Relaxed structures: ScCo2ZnGe2

In ScCo2ZnGe2, one Co atom in 12 was replaced by Al or Ni. All runs used one cell of 36 atoms, in which the atoms and the lattice relaxed.

Al substituting for Co in ScCo2ZnGe2 (P-3m1), 1 in 12, relaxed in r2SCAN:
{"group": "P31m", "cell": {"a": 6.919, "c": 12.588}, "sites": [["Al", "1a", 0, 0, 0.8344], ["Co", "1a", 0, 0, 0.324], ["Co", "2b", "1/3", "2/3", 0.3211], ["Co", "2b", "1/3", "2/3", 0.8175], ["Co", "3c", 0, 0.666, 0.1799], ["Co", "3c", 0, 0.6707, 0.678], ["Ge", "1a", 0, 0, 0.1316], ["Ge", "1a", 0, 0, 0.6203], ["Ge", "2b", "1/3", "2/3", 0.13], ["Ge", "2b", "1/3", "2/3", 0.6272], ["Ge", "3c", 0, 0.6467, 0.8738], ["Ge", "3c", 0, 0.6651, 0.3707], ["Sc", "3c", 0, 0.3255, 0.0033], ["Sc", "3c", 0, 0.3325, 0.4983], ["Zn", "3c", 0, 0.3326, 0.2506], ["Zn", "3c", 0, 0.3374, 0.7446]]}

Al substituting for Co in ScCo2ZnGe2 (P-3m1), 1 in 12, relaxed in PBEsol:
{"group": "P31m", "cell": {"a": 6.91, "c": 12.379}, "sites": [["Al", "1a", 0, 0, 0.8479], ["Co", "1a", 0, 0, 0.3259], ["Co", "2b", "1/3", "2/3", 0.322], ["Co", "2b", "1/3", "2/3", 0.8165], ["Co", "3c", 0, 0.6645, 0.6743], ["Co", "3c", 0, 0.6659, 0.1785], ["Ge", "1a", 0, 0, 0.1299], ["Ge", "1a", 0, 0, 0.6237], ["Ge", "2b", "1/3", "2/3", 0.128], ["Ge", "2b", "1/3", "2/3", 0.6236], ["Ge", "3c", 0, 0.6448, 0.8737], ["Ge", "3c", 0, 0.6643, 0.3726], ["Sc", "3c", 0, 0.3269, 0.0037], ["Sc", "3c", 0, 0.3297, 0.4986], ["Zn", "3c", 0, 0.331, 0.7454], ["Zn", "3c", 0, 0.3323, 0.2506]]}

Al substituting for Co in ScCo2ZnGe2 (P-3m1), 1 in 12, relaxed in r2SCAN+rVV10:
{"group": "P31m", "cell": {"a": 6.902, "c": 12.518}, "sites": [["Al", "1a", 0, 0, 0.1639], ["Co", "1a", 0, 0, 0.6756], ["Co", "2b", "1/3", "2/3", 0.1825], ["Co", "2b", "1/3", "2/3", 0.6788], ["Co", "3c", 0, 0.666, 0.8203], ["Co", "3c", 0, 0.6695, 0.3226], ["Ge", "1a", 0, 0, 0.3791], ["Ge", "1a", 0, 0, 0.8687], ["Ge", "2b", "1/3", "2/3", 0.3735], ["Ge", "2b", "1/3", "2/3", 0.8705], ["Ge", "3c", 0, 0.6465, 0.126], ["Ge", "3c", 0, 0.665, 0.6288], ["Sc", "3c", 0, 0.3256, 0.9967], ["Sc", "3c", 0, 0.3322, 0.5016], ["Zn", "3c", 0, 0.3325, 0.7494], ["Zn", "3c", 0, 0.3364, 0.2552]]}

Al substituting for Co in ScCo2ZnGe2 (P-3m1), 1 in 12, relaxed in HSE06:
{"group": "P31m", "cell": {"a": 6.926, "c": 12.51}, "sites": [["Al", "1a", 0, 0, 0.1282], ["Co", "1a", 0, 0, 0.6757], ["Co", "2b", "1/3", "2/3", 0.1876], ["Co", "2b", "1/3", "2/3", 0.6782], ["Co", "3c", 0, 0.6524, 0.3293], ["Co", "3c", 0, 0.6682, 0.82], ["Ge", "1a", 0, 0, 0.3661], ["Ge", "1a", 0, 0, 0.8723], ["Ge", "2b", "1/3", "2/3", 0.3768], ["Ge", "2b", "1/3", "2/3", 0.8686], ["Ge", "3c", 0, 0.6447, 0.1328], ["Ge", "3c", 0, 0.6622, 0.6301], ["Sc", "3c", 0, 0.3215, 0.5006], ["Sc", "3c", 0, 0.336, 0.9952], ["Zn", "3c", 0, 0.321, 0.2542], ["Zn", "3c", 0, 0.3325, 0.7496]]}

Ni substituting for Co in ScCo2ZnGe2 (P-3m1), 1 in 12, relaxed in r2SCAN:
{"group": "P31m", "cell": {"a": 6.882, "c": 12.571}, "sites": [["Co", "1a", 0, 0, 0.3225], ["Co", "2b", "1/3", "2/3", 0.3209], ["Co", "2b", "1/3", "2/3", 0.8191], ["Co", "3c", 0, 0.6647, 0.6784], ["Co", "3c", 0, 0.666, 0.1787], ["Ge", "1a", 0, 0, 0.1301], ["Ge", "1a", 0, 0, 0.6291], ["Ge", "2b", "1/3", "2/3", 0.1291], ["Ge", "2b", "1/3", "2/3", 0.6277], ["Ge", "3c", 0, 0.6612, 0.8712], ["Ge", "3c", 0, 0.6657, 0.371], ["Ni", "1a", 0, 0, 0.8265], ["Sc", "3c", 0, 0.3299, 0.0006], ["Sc", "3c", 0, 0.3316, 0.4996], ["Zn", "3c", 0, 0.3303, 0.7496], ["Zn", "3c", 0, 0.3328, 0.2502]]}

Ni substituting for Co in ScCo2ZnGe2 (P-3m1), 1 in 12, relaxed in PBEsol:
{"group": "P31m", "cell": {"a": 6.872, "c": 12.367}, "sites": [["Co", "1a", 0, 0, 0.324], ["Co", "2b", "1/3", "2/3", 0.3221], ["Co", "2b", "1/3", "2/3", 0.8203], ["Co", "3c", 0, 0.6645, 0.677], ["Co", "3c", 0, 0.6659, 0.1774], ["Ge", "1a", 0, 0, 0.1286], ["Ge", "1a", 0, 0, 0.6277], ["Ge", "2b", "1/3", "2/3", 0.1272], ["Ge", "2b", "1/3", "2/3", 0.6259], ["Ge", "3c", 0, 0.6612, 0.8729], ["Ge", "3c", 0, 0.6656, 0.3727], ["Ni", "1a", 0, 0, 0.8286], ["Sc", "3c", 0, 0.3299, 0.0006], ["Sc", "3c", 0, 0.3314, 0.4997], ["Zn", "3c", 0, 0.3301, 0.7497], ["Zn", "3c", 0, 0.3326, 0.2501]]}

Ni substituting for Co in ScCo2ZnGe2 (P-3m1), 1 in 12, relaxed in r2SCAN+rVV10:
{"group": "P31m", "cell": {"a": 6.864, "c": 12.501}, "sites": [["Co", "1a", 0, 0, 0.3227], ["Co", "2b", "1/3", "2/3", 0.3212], ["Co", "2b", "1/3", "2/3", 0.8194], ["Co", "3c", 0, 0.6647, 0.6782], ["Co", "3c", 0, 0.666, 0.1785], ["Ge", "1a", 0, 0, 0.1297], ["Ge", "1a", 0, 0, 0.6287], ["Ge", "2b", "1/3", "2/3", 0.1287], ["Ge", "2b", "1/3", "2/3", 0.6273], ["Ge", "3c", 0, 0.6613, 0.8716], ["Ge", "3c", 0, 0.6657, 0.3714], ["Ni", "1a", 0, 0, 0.8267], ["Sc", "3c", 0, 0.33, 0.0006], ["Sc", "3c", 0, 0.3316, 0.4997], ["Zn", "3c", 0, 0.3303, 0.7496], ["Zn", "3c", 0, 0.3328, 0.2502]]}

Ni substituting for Co in ScCo2ZnGe2 (P-3m1), 1 in 12, relaxed in HSE06:
{"group": "P31m", "cell": {"a": 6.879, "c": 12.517}, "sites": [["Co", "1a", 0, 0, 0.6777], ["Co", "2b", "1/3", "2/3", 0.1815], ["Co", "2b", "1/3", "2/3", 0.6794], ["Co", "3c", 0, 0.6624, 0.3218], ["Co", "3c", 0, 0.6651, 0.8213], ["Ge", "1a", 0, 0, 0.3692], ["Ge", "1a", 0, 0, 0.8689], ["Ge", "2b", "1/3", "2/3", 0.3719], ["Ge", "2b", "1/3", "2/3", 0.8701], ["Ge", "3c", 0, 0.6591, 0.1297], ["Ge", "3c", 0, 0.6653, 0.6296], ["Ni", "1a", 0, 0, 0.1707], ["Sc", "3c", 0, 0.3278, 0.9997], ["Sc", "3c", 0, 0.3301, 0.5002], ["Zn", "3c", 0, 0.3288, 0.2506], ["Zn", "3c", 0, 0.3323, 0.7497]]}
